Computed properties of U2SOTe2 (P21/m)

U2SOTe2 was derived from UOTe (P4/nmm) by making a 2 + 2 superlattice of O and S (100) planes.

Method
The geometry is from PBEsol (VASP, 520 eV cutoff) under symmetry constraints. Single-point runs followed with the hybrid HSE06 (VASP).

Computing times, on virtual CPUs of a shared Intel Xeon server
Method | k-points | One run
PBEsol (VASP) | 7×4×3 | 5.3 min on 8 CPUs
r2SCAN (VASP) | 7×4×3 | 27 min on 16 CPUs
HSE06 (VASP) | 4×2×2 | 30 min on 16 CPUs
One run is the wall time to compute the 12-atom cell from scratch, at fixed geometry with those k-points, plus any analysis of its bands, orbitals and charges, which differs between methods.

Spin-orbit coupling is left out of the properties listed below, though the crystal holds Te. The formation energy's elemental references include the S8 molecule. In compounds of U, Np and Pu the orbital moment opposes the spin and is usually the larger, so a spin moment doesn't compare with a measured moment. Spin-orbit coupling is strong in a 5f shell, and a method leaves it out unless its name or settings say otherwise. Spin-orbit coupling splits 5f bands by about 1 eV, so the gaps, masses and densities of states of a method without it are rough. PBEsol: Without a Hubbard U, the 5f levels lie too near the Fermi level, and PBEsol's volumes for magnetic 5f compounds are typically 4 to 5% below the measured ones. HSE06: A partly filled 5f shell can settle in one of several states, which need not be the lowest, nor the same in every cell. The spins were started parallel, and another order may lie lower.

Structure
The crystal is monoclinic (P21/m). Its primitive cell in POSCAR format:
U2SOTe2
1.0
3.9528 0 0
0 7.8072 0.3695
0 0.3988 8.5497
S O Te U
2 2 4 4
Direct
0 0.0075 0.969
0.5 0.9925 0.281
0 0.0499 0.5425
0.5 0.9501 0.7075
0 0.3663 0.2652
0 0.381 0.7628
0.5 0.6337 0.9848
0.5 0.619 0.4872
0 0.7764 0.2188
0 0.822 0.7118
0.5 0.2236 0.0312
0.5 0.178 0.5382

Properties
Property | PBEsol | HSE06
Band gap (eV) | 0.00 | 0.19
Formation energy (eV/atom) | −1.445 | n/a
Spin moment per atom (μB) | 0.66 | 0.67
Volume per atom (Å³) | 21.94 | n/a

It has no band gap in PBEsol. The machine-learned potential SevenNet-l3i5 disagrees on the volume per atom, giving 23.77 Å³. r2SCAN-L in the program VASP has no result, as it failed a test of convergence.

Stability
At 0 K, the machine-learned potential SevenNet-l3i5 finds no imaginary vibration in a supercell of 24 atoms.